Relaxed structures: InAlAsSb

In InAlAsSb, a fraction x of the As atoms was replaced by P. Every composition used one cell of 16 atoms with 4 of these sites, and the atoms and the lattice relaxed.

In2Al2AsPSb2 (Pm), relaxed in PBE (VASP):
{"group": "Pm", "cell": {"a": 7.505, "b": 4.354, "c": 7.549, "beta": 109.59}, "sites": [["Al", "1a", 0.0231, 0, 0.0082], ["Al", "1b", 0.0136, 0.5, 0.504], ["As", "1b", 0.3616, 0.5, 0.6209], ["In", "1a", 0.4834, 0, 0.4883], ["In", "1b", 0.4819, 0.5, 0.9997], ["P", "1a", 0.3612, 0, 0.1201], ["Sb", "1a", 0.8874, 0, 0.6302], ["Sb", "1b", 0.8878, 0.5, 0.1285]]}
